Relaxed structures: MoNi2Si3

In MoNi2Si3, one Mo atom in 4 was replaced by V or Fe. All runs used one cell of 24 atoms, in which the atoms and the lattice relaxed.

MoNi2Si3 (Pmc21), relaxed in vdW-DF2 (VASP):
{"group": "Pmc2_1", "cell": {"a": 3.475, "b": 9.018, "c": 5.378}, "sites": [["Mo", "2a", 0, 0.1062, 0.9983], ["Ni", "2a", 0, 0.2232, 0.5], ["Ni", "2b", 0.5, 0.4654, 0.4839], ["Si", "2a", 0, 0.3863, 0.1652], ["Si", "2b", 0.5, 0.0802, 0.3424], ["Si", "2b", 0.5, 0.2856, 0.8004]]}

MoNi2Si3 (Pmc21), relaxed in r2SCAN+rVV10 (our DFT code):
{"group": "Pmc2_1", "cell": {"a": 3.41, "b": 8.63, "c": 5.178}, "sites": [["Mo", "2a", 0, 0.1044, 0.9993], ["Ni", "2a", 0, 0.2277, 0.5018], ["Ni", "2b", 0.5, 0.4616, 0.4768], ["Si", "2a", 0, 0.3907, 0.1595], ["Si", "2b", 0.5, 0.0872, 0.3487], ["Si", "2b", 0.5, 0.2856, 0.8042]]}

MoNi2Si3 (Pmc21), relaxed in HSE06 (our DFT code):
{"group": "Pmc2_1", "cell": {"a": 3.396, "b": 8.59, "c": 5.197}, "sites": [["Mo", "2a", 0, 0.1047, 0.9994], ["Ni", "2a", 0, 0.2264, 0.5018], ["Ni", "2b", 0.5, 0.4603, 0.4775], ["Si", "2a", 0, 0.3909, 0.162], ["Si", "2b", 0.5, 0.0862, 0.345], ["Si", "2b", 0.5, 0.285, 0.8044]]}

V substituting for Mo in MoNi2Si3 (Pmc21), 1 in 4, relaxed in r2SCAN (our DFT code):
24
Lattice="3.4256 0.0012 5.158 -3.4256 0.0012 5.158 0 -8.609 -0.0019" pbc="T T T"
Ni 0 -1.941 0.013
Si 0 -5.276 0.805
Ni 0 -6.656 2.582
Mo 0 -0.89 2.583
Si 0 -3.373 3.404
Si -1.737 -6.176 4.161
Si 1.737 -6.176 4.161
Si -1.727 -0.707 4.388
Si 1.727 -0.707 4.388
Ni -1.719 -3.976 5.04
Ni 1.719 -3.976 5.04
Mo 0 -7.712 5.151
Ni 0 -1.944 5.164
Si 0 -5.244 5.979
Si -1.717 -2.452 6.729
Si 1.717 -2.452 6.729
Si -1.724 -7.862 6.921
Si 1.724 -7.862 6.921
Ni -1.71 -4.641 7.622
Ni 1.71 -4.641 7.622
Mo 0 -0.883 7.73
Ni 0 -6.667 7.752
Si 0 -3.355 8.56
V 0 -7.71 10.311

V substituting for Mo in MoNi2Si3 (Pmc21), 1 in 4, relaxed in PBEsol (our DFT code):
24
Lattice="3.4325 0.0014 5.1379 -3.4325 0.0014 5.1379 0 -8.5327 -0.0023" pbc="T T T"
Ni 0 -1.924 0.021
Si 0 -5.216 0.803
Ni 0 -6.595 2.583
Mo 0 -0.876 2.574
Si 0 -3.358 3.392
Si -1.741 -6.128 4.148
Si 1.741 -6.128 4.148
Si -1.73 -0.711 4.366
Si 1.73 -0.711 4.366
Ni -1.723 -3.926 5.008
Ni 1.723 -3.926 5.008
Mo 0 -7.65 5.132
Ni 0 -1.928 5.152
Si 0 -5.182 5.957
Si -1.72 -2.424 6.707
Si 1.72 -2.424 6.707
Si -1.729 -7.78 6.891
Si 1.729 -7.78 6.891
Ni -1.714 -4.614 7.58
Ni 1.714 -4.614 7.58
Ni 0 -6.607 7.732
Mo 0 -0.868 7.701
Si 0 -3.339 8.528
V 0 -7.647 10.273

V substituting for Mo in MoNi2Si3 (Pmc21), 1 in 4, relaxed in vdW-DF2 (VASP):
24
Lattice="3.4833 -0.0001 5.3496 -3.4833 -0.0001 5.3496 0 -8.9737 0.0002" pbc="T T T"
Ni 0 -1.981 0.008
Si 0 -5.54 0.861
Ni 0 -6.978 2.668
Mo 0 -0.948 2.677
Si 0 -3.477 3.564
Si -1.771 -6.435 4.296
Si 1.771 -6.435 4.296
Si -1.758 -0.675 4.517
Si 1.758 -0.675 4.517
Mo 0 -8.021 5.338
Ni -1.748 -4.174 5.263
Ni 1.748 -4.174 5.263
Ni 0 -1.987 5.349
Si 0 -5.506 6.236
Si -1.746 -2.56 6.96
Si 1.746 -2.56 6.96
Si -1.756 -8.265 7.146
Si 1.756 -8.265 7.146
Ni -1.739 -4.808 7.941
Ni 1.739 -4.808 7.941
Ni 0 -6.993 8.033
Mo 0 -0.941 8.013
Si 0 -3.46 8.915
V 0 -8.019 10.693

V substituting for Mo in MoNi2Si3 (Pmc21), 1 in 4, relaxed in r2SCAN+rVV10 (our DFT code):
24
Lattice="3.4232 0.0012 5.1449 -3.4232 0.0012 5.1449 0 -8.5816 -0.002" pbc="T T T"
Ni 0 -1.938 0.014
Si 0 -5.255 0.802
Ni 0 -6.632 2.578
Mo 0 -0.886 2.576
Si 0 -3.366 3.393
Si -1.736 -6.157 4.151
Si 1.736 -6.157 4.151
Si -1.726 -0.709 4.379
Si 1.726 -0.709 4.379
Ni -1.718 -3.96 5.024
Ni 1.718 -3.96 5.024
Mo 0 -7.689 5.138
Ni 0 -1.941 5.152
Si 0 -5.223 5.962
Si -1.716 -2.444 6.713
Si 1.716 -2.444 6.713
Si -1.724 -7.832 6.905
Si 1.724 -7.832 6.905
Ni -1.709 -4.63 7.599
Ni 1.709 -4.63 7.599
Ni 0 -6.643 7.734
Mo 0 -0.878 7.711
Si 0 -3.348 8.537
V 0 -7.687 10.285

V substituting for Mo in MoNi2Si3 (Pmc21), 1 in 4, relaxed in HSE06 (our DFT code):
24
Lattice="3.4033 0.0032 5.1663 -3.4033 0.0032 5.1663 0 -8.555 -0.0054" pbc="T T T"
Ni 0 -1.92 0.012
Si 0 -5.235 0.823
Ni 0 -6.62 2.592
Mo 0 -0.885 2.589
Si 0 -3.355 3.419
Si -1.733 -6.143 4.17
Si 1.733 -6.143 4.17
Si -1.719 -0.69 4.376
Si 1.719 -0.69 4.376
Ni -1.707 -3.936 5.049
Ni 1.707 -3.936 5.049
Mo 0 -7.662 5.156
Ni 0 -1.92 5.171
Si 0 -5.206 5.996
Si -1.707 -2.431 6.742
Si 1.707 -2.431 6.742
Si -1.718 -7.816 6.91
Si 1.718 -7.816 6.91
Ni -1.697 -4.622 7.635
Ni 1.697 -4.622 7.635
Mo 0 -0.876 7.736
Ni 0 -6.633 7.758
Si 0 -3.333 8.584
V 0 -7.657 10.326

Fe substituting for Mo in MoNi2Si3 (Pmc21), 1 in 4, spin-polarized, relaxed in r2SCAN (our DFT code):
24
Lattice="3.4039 -0.002 5.1632 -3.4039 -0.002 5.1632 0 -8.5974 0.0034" pbc="T T T"
Ni 0 -1.943 0.012
Si 0 -5.239 0.842
Ni 0 -6.65 2.574
Mo 0 -0.89 2.608
Si 0 -3.365 3.415
Si -1.736 -6.188 4.166
Si 1.736 -6.188 4.166
Si -1.747 -0.677 4.404
Si 1.747 -0.677 4.404
Ni -1.707 -3.996 5.051
Ni 1.707 -3.996 5.051
Mo 0 -7.713 5.161
Ni 0 -1.934 5.172
Si 0 -5.262 5.989
Si -1.711 -2.462 6.744
Si 1.711 -2.462 6.744
Si -1.736 -7.864 6.891
Si 1.736 -7.864 6.891
Ni -1.686 -4.648 7.639
Ni 1.686 -4.648 7.639
Mo 0 -0.885 7.727
Ni 0 -6.668 7.769
Si 0 -3.341 8.569
Fe 0 -7.66 10.323

Fe substituting for Mo in MoNi2Si3 (Pmc21), 1 in 4, spin-polarized, relaxed in PBEsol (our DFT code):
24
Lattice="3.412 -0.0019 5.1368 -3.412 -0.0019 5.1368 0 -8.4989 0.0032" pbc="T T T"
Fe 0 -7.571 0.009
Ni 0 -1.906 0.024
Si 0 -5.185 0.832
Ni 0 -6.572 2.577
Mo 0 -0.875 2.594
Si 0 -3.343 3.4
Si -1.746 -6.133 4.15
Si 1.746 -6.133 4.15
Si -1.754 -0.672 4.372
Si 1.754 -0.672 4.372
Ni -1.72 -3.938 5.012
Ni 1.72 -3.938 5.012
Mo 0 -7.627 5.134
Ni 0 -1.906 5.152
Si 0 -5.18 5.964
Si -1.711 -2.43 6.716
Si 1.711 -2.43 6.716
Si -1.748 -7.757 6.848
Si 1.748 -7.757 6.848
Ni -1.693 -4.612 7.589
Ni 1.693 -4.612 7.589
Ni 0 -6.597 7.739
Mo 0 -0.865 7.685
Si 0 -3.321 8.528

Fe substituting for Mo in MoNi2Si3 (Pmc21), 1 in 4, spin-polarized, relaxed in vdW-DF2 (VASP):
24
Lattice="3.4439 -0.0064 5.3609 -3.4439 -0.0064 5.3609 0 -8.9857 0.0106" pbc="T T T"
Ni 0 -2.001 0.004
Si 0 -5.532 0.893
Ni 0 -6.987 2.666
Mo 0 -0.953 2.713
Si 0 -3.473 3.578
Si -1.761 -6.458 4.311
Si 1.761 -6.458 4.311
Si -1.781 -0.653 4.541
Si 1.781 -0.653 4.541
Ni -1.723 -4.213 5.282
Ni 1.723 -4.213 5.282
Mo 0 -8.052 5.358
Ni 0 -1.983 5.366
Si 0 -5.545 6.259
Si -1.735 -2.588 6.992
Si 1.735 -2.588 6.992
Si -1.766 -8.289 7.133
Si 1.766 -8.289 7.133
Ni -1.707 -4.83 7.97
Ni 1.707 -4.83 7.97
Mo 0 -0.951 8.013
Ni 0 -7.008 8.058
Si 0 -3.462 8.928
Fe 0 -7.98 10.718

Fe substituting for Mo in MoNi2Si3 (Pmc21), 1 in 4, spin-polarized, relaxed in r2SCAN+rVV10 (our DFT code):
24
Lattice="3.4024 -0.002 5.1486 -3.4024 -0.002 5.1486 0 -8.5666 0.0033" pbc="T T T"
Ni 0 -1.937 0.014
Si 0 -5.217 0.838
Ni 0 -6.624 2.569
Mo 0 -0.885 2.6
Si 0 -3.358 3.404
Si -1.735 -6.168 4.155
Si 1.735 -6.168 4.155
Si -1.746 -0.678 4.394
Si 1.746 -0.678 4.394
Ni -1.707 -3.979 5.033
Ni 1.707 -3.979 5.033
Mo 0 -7.686 5.146
Ni 0 -1.929 5.158
Si 0 -5.238 5.971
Si -1.71 -2.453 6.726
Si 1.71 -2.453 6.726
Si -1.735 -7.831 6.873
Si 1.735 -7.831 6.873
Ni -1.685 -4.635 7.614
Ni 1.685 -4.635 7.614
Ni 0 -6.642 7.749
Mo 0 -0.879 7.706
Si 0 -3.334 8.543
Fe 0 -7.634 10.295

Fe substituting for Mo in MoNi2Si3 (Pmc21), 1 in 4, spin-polarized, relaxed in HSE06 (our DFT code):
24
Lattice="3.3931 0.001 5.1677 -3.3931 0.001 5.1677 0 -8.5626 -0.0017" pbc="T T T"
Ni 0 -1.943 0.01
Si 0 -5.164 0.857
Ni 0 -6.625 2.561
Mo 0 -0.885 2.608
Si 0 -3.354 3.418
Si -1.722 -6.155 4.17
Si 1.722 -6.155 4.17
Si -1.733 -0.688 4.391
Si 1.733 -0.688 4.391
Ni -1.684 -3.959 5.052
Ni 1.684 -3.959 5.052
Mo 0 -7.686 5.161
Ni 0 -1.921 5.178
Si 0 -5.234 6.002
Si -1.713 -2.442 6.75
Si 1.713 -2.442 6.75
Si -1.716 -7.834 6.897
Si 1.716 -7.834 6.897
Ni -1.679 -4.633 7.641
Ni 1.679 -4.633 7.641
Mo 0 -0.882 7.729
Ni 0 -6.635 7.777
Si 0 -3.329 8.585
Fe 0 -7.646 10.315
